Relaxed structures: ZrTi2SnTe8

Sheets with different numbers of (100) layers were taken from layered ZrTi2SnTe8, stacked as in the bulk. Indices refer to the conventional cell of the ordered crystal (P2/m). Each sheet stands free in vacuum, and its atoms and in-plane lattice relaxed.

A sheet of ZrTi2SnTe8 (P2/m), 1 layer, relaxed in PBE+D3(BJ):
12
Lattice="6.7309 0 0 0 7.7523 0 0 0 16.5445" pbc="T T F"
Te 2.106 2.023 6.469
Te 5.638 3.876 6.507
Te 2.106 5.729 6.469
Te 5.775 0 6.584
Sn 3.365 0 8.272
Ti 0 1.998 8.272
Zr 3.365 3.876 8.272
Ti 0 5.755 8.272
Te 0.956 0 9.961
Te 1.093 3.876 10.037
Te 4.625 2.023 10.076
Te 4.625 5.729 10.076

A sheet of ZrTi2SnTe8 (P2/m), 2 layers, relaxed in PBE+D3(BJ):
24
Lattice="6.7326 0 0 0 7.7539 0 0 0 22.9218" pbc="T T F"
Te 2.072 2.073 6.411
Te 2.072 5.681 6.411
Te 5.827 0 6.534
Te 5.646 3.877 6.475
Sn 3.355 0 8.098
Ti 6.722 2 8.279
Zr 3.387 3.877 8.252
Ti 6.722 5.754 8.279
Te 0.986 0 9.908
Te 4.595 1.982 10.003
Te 1.107 3.877 9.999
Te 4.595 5.772 10.003
Te 2.187 1.982 12.919
Te 5.675 3.877 12.922
Te 2.187 5.772 12.919
Te 5.797 0 13.014
Ti 0.061 2 14.643
Ti 0.061 5.754 14.643
Zr 3.396 3.877 14.669
Sn 3.428 0 14.824
Te 0.955 0 16.388
Te 1.137 3.877 16.447
Te 4.711 2.073 16.511
Te 4.711 5.681 16.511

A sheet of ZrTi2SnTe8 (P2/m), 3 layers, relaxed in PBE+D3(BJ):
36
Lattice="6.7321 0 0 0 7.7623 0 0 0 29.299" pbc="T T F"
Te 2.072 2.079 6.378
Te 5.646 3.881 6.44
Te 2.072 5.684 6.378
Te 5.838 0 6.499
Sn 3.363 0 8.055
Ti 6.723 2.005 8.248
Zr 3.389 3.881 8.222
Ti 6.723 5.757 8.248
Te 0.996 0 9.867
Te 4.596 1.982 9.971
Te 1.106 3.881 9.961
Te 4.596 5.781 9.971
Te 2.157 2.029 12.864
Te 5.681 3.881 12.892
Te 2.157 5.734 12.864
Te 5.842 0 12.967
Sn 3.416 0 14.65
Ti 0.05 2.008 14.65
Zr 3.416 3.881 14.65
Ti 0.05 5.755 14.65
Te 0.99 0 16.332
Te 4.675 2.029 16.435
Te 1.151 3.881 16.408
Te 4.675 5.734 16.435
Te 2.236 1.982 19.328
Te 5.726 3.881 19.338
Te 2.236 5.781 19.328
Te 5.836 0 19.432
Ti 0.11 2.005 21.051
Zr 3.444 3.881 21.077
Ti 0.11 5.757 21.051
Sn 3.47 0 21.244
Te 0.994 0 22.8
Te 4.76 2.079 22.921
Te 1.187 3.881 22.859
Te 4.76 5.684 22.921
